Computed properties of Rb2Pb2I5Br (P4/mmm)

This crystal was modelled from Cs2Pb2Cl5Br (P4/mmm; itself made from CsPbI2Br by substitution) by replacing Cs by Rb, then replacing Cl by I.

VASP relaxed the cell in r2SCAN, with PBE PAW potentials (Br, Rb_sv, I, Pb_d), a 520 eV cutoff, Gaussian smearing of 0.02 eV. That geometry also served for the hybrid HSE06 (VASP). A copy was also relaxed with PBE (VASP).

Computing times, on virtual CPUs of a shared server
Method | k-points | One run
r2SCAN (VASP) | 5×5×2 | not given
r2SCAN (GPAW) | 5×5×2 | 11 min on 8 CPUs
PBE (VASP) | 5×5×2 | not given
SCAN (GPAW) | 5×5×2 | 5.8 min on 4 CPUs
HSE06 (VASP) | 3×3×1 | not given
One run is the wall time to compute the 10-atom cell from scratch, at fixed geometry with those k-points, plus any analysis of its bands, orbitals and charges, which differs between methods.

A machine-learned potential finds that this structure, once disturbed, distorts and gains at least 55 meV per atom. Spin-orbit coupling is left out of the properties listed below, though the crystal holds I and Pb. The formation energy's elemental references include the Br2 molecule and the I2 molecule.

The crystal is tetragonal (P4/mmm). Its primitive cell in POSCAR format:
Rb2Pb2I5Br
1.0
6.322 0 0
0 6.322 0
0 0 12.2563
I Br Rb Pb
5 1 2 2
Direct
0 0 0
0 0.5 0.7366
0.5 0 0.7366
0 0.5 0.2634
0.5 0 0.2634
0 0 0.5
0.5 0.5 0
0.5 0.5 0.5
0 0 0.7395
0 0 0.2605

Pb has 1 Br at 2.94 and 5 I at 3.16 to 3.19 Å.

Property | r2SCAN | HSE06 | PBE
Band gap (eV) | 1.71 | 1.89 | 1.48
Formation energy (eV/atom) | −1.288 | n/a | −1.114
Volume per atom (Å³) | 48.99 | n/a | 50.25
Harmonic-mean electron mass (m_e) | 0.181 | n/a | 0.179
Harmonic-mean hole mass (m_e) | 0.16 | n/a | 0.15

In r2SCAN the gap is direct; the valence edge is mainly I p and Pb s; the conduction edge is mainly Pb p.

At 0 K, local-orbital PBEsol+D3 in the program SIESTA finds it unstable, with imaginary vibration at the zone centre (down to 27i cm⁻¹).